Relaxed structures: Ti2Co3Al3

Biaxial strain was applied to Ti2Co3Al3 in the (001) plane. Positive strain is tensile. The atoms and the rest of the lattice relaxed, so that the only stress is the imposed one.

Ti2Co3Al3 (P-4m2), -1.5% biaxial strain in the (001) plane, relaxed in PBE (VASP):
{"group": "P-4m2", "cell": {"a": 3.638, "c": 7.941}, "sites": [["Al", "1b", 0.5, 0.5, 0], ["Al", "2g", 0, 0.5, 0.7407], ["Co", "1c", 0.5, 0.5, 0.5], ["Co", "2g", 0, 0.5, 0.2431], ["Ti", "1a", 0, 0, 0], ["Ti", "1d", 0, 0, 0.5]]}

Ti2Co3Al3 (P-4m2), -0.75% biaxial strain in the (001) plane, relaxed in PBE (VASP):
{"group": "P-4m2", "cell": {"a": 3.666, "c": 7.879}, "sites": [["Al", "1b", 0.5, 0.5, 0], ["Al", "2g", 0, 0.5, 0.7402], ["Co", "1c", 0.5, 0.5, 0.5], ["Co", "2g", 0, 0.5, 0.2425], ["Ti", "1a", 0, 0, 0], ["Ti", "1d", 0, 0, 0.5]]}

Ti2Co3Al3 (P-4m2), +0.75% biaxial strain in the (001) plane, relaxed in PBE (VASP):
{"group": "P-4m2", "cell": {"a": 3.721, "c": 7.747}, "sites": [["Al", "1b", 0.5, 0.5, 0], ["Al", "2g", 0, 0.5, 0.7393], ["Co", "1c", 0.5, 0.5, 0.5], ["Co", "2g", 0, 0.5, 0.2412], ["Ti", "1a", 0, 0, 0], ["Ti", "1d", 0, 0, 0.5]]}

Ti2Co3Al3 (P-4m2), +1.5% biaxial strain in the (001) plane, relaxed in PBE (VASP):
{"group": "P-4m2", "cell": {"a": 3.749, "c": 7.673}, "sites": [["Al", "1b", 0.5, 0.5, 0], ["Al", "2g", 0, 0.5, 0.7387], ["Co", "1c", 0.5, 0.5, 0.5], ["Co", "2g", 0, 0.5, 0.2398], ["Ti", "1a", 0, 0, 0], ["Ti", "1d", 0, 0, 0.5]]}

Ti2Co3Al3 (P-4m2), +1.5% biaxial strain in the (001) plane, other dimensions held, relaxed in PBE (VASP):
{"group": "P-4m2", "cell": {"a": 3.749, "c": 7.815}, "sites": [["Al", "1b", 0.5, 0.5, 0], ["Al", "2g", 0, 0.5, 0.739], ["Co", "1c", 0.5, 0.5, 0.5], ["Co", "2g", 0, 0.5, 0.2404], ["Ti", "1a", 0, 0, 0], ["Ti", "1d", 0, 0, 0.5]]}
